Crystal record: RbKCdTe2 (I-4m2)

RbKCdTe2 was built from RbNaCdTe2 (I-4m2) by replacing Na by K.

How was it computed?
HSE06: hybrid DFT (VASP), gave the structure
r2SCAN: meta-GGA DFT (VASP), relaxed for itself
PET-MAD-S 1.6+D3(BJ): machine-learned potential, relaxed for itself

Computing times, on virtual CPUs of a shared Intel Xeon server
Method | k-points | One run
HSE06 (VASP) | 5×5×5 | 5.6 min on 12 CPUs
r2SCAN (VASP) | 6×6×6 | 2.2 min on 1 CPU
mBEEF (VASP) | 6×6×6 | 2.9 min on 1 CPU
r2SCAN+D4 (VASP) | 6×6×6 | 3.5 min on 1 CPU
DD-r2SCANH (VASP) | 3×3×3 | 3.3 min on 1 CPU
PET-MAD-S 1.6+D3(BJ) | n/a | under 1 s on 1 CPU
One run is the wall time to compute the 5-atom cell from scratch, at fixed geometry with those k-points, plus any analysis of its bands, orbitals and charges, which differs between methods. One run of DD-r2SCANH (VASP) leaves out the run for its permittivity. Semilocal runs correct the energies, forces and stresses of HSE06 (VASP) for a coarse k-mesh, and a single run's time leaves them out.

A machine-learned potential finds that this structure, once disturbed, distorts and gains at least 109 meV per atom. Spin-orbit coupling is left out of the properties listed below, though the crystal holds Te.

Where are the atoms?
The crystal is tetragonal (I-4m2). Its primitive cell in extended XYZ format, in Å:
5
Lattice="0 -5.0355 0 -5.0355 0 0 2.5177 -2.5177 -7.8952" pbc="T T T"
K 0 -2.518 -3.948
Rb 0 0 0
Cd -2.518 -5.035 -3.948
Te -2.518 -2.518 -2.102
Te 0 -5.035 -5.794

What does the calculation predict?
Property | HSE06 | r2SCAN | PET-MAD-S 1.6+D3(BJ)
Band gap (eV) | 1.31 | 1.01 | n/a
Formation energy (eV/atom) | −0.773 | −0.836 | −0.857
Volume per atom (Å³) | 40.04 | 39.56 | 37.89
Bulk modulus (GPa) | n/a | n/a | 17
Harmonic-mean electron mass (m_e) | n/a | 0.175 | n/a
Harmonic-mean hole mass (m_e) | n/a | 0.70 | n/a

In HSE06 the gap is nearly direct. Local-orbital WC in the program SIESTA disagrees on the band gap, giving 0.48 eV. All-electron LDA in the program FLEUR disagrees on the band gap, giving 0.51 eV.

What is known of its stability?
At 0 K, PBEsol in the program VASP finds no imaginary vibration at the zone centre, though PET-MAD-S 1.6+D3(BJ) finds a vibration that is very soft or unstable.